Relaxed structures: WMoS2Se2

In WMoS2Se2, every Mo atom was replaced by Ti or Nb. Each began in the structure of WMoS2Se2, and the atoms and the lattice relaxed within its symmetry.

WTiS2Se2 (P3m1), relaxed in PBE+D3(BJ) (VASP):
{"group": "P3m1", "cell": {"a": 3.285, "c": 12.255}, "sites": [["S", "1a", 0, 0, 0.8842], ["S", "1b", "1/3", "2/3", 0.1188], ["Se", "1a", 0, 0, 0.6224], ["Se", "1b", "1/3", "2/3", 0.3767], ["Ti", "1a", 0, 0, 0.2369], ["W", "1b", "1/3", "2/3", 0.761]]}
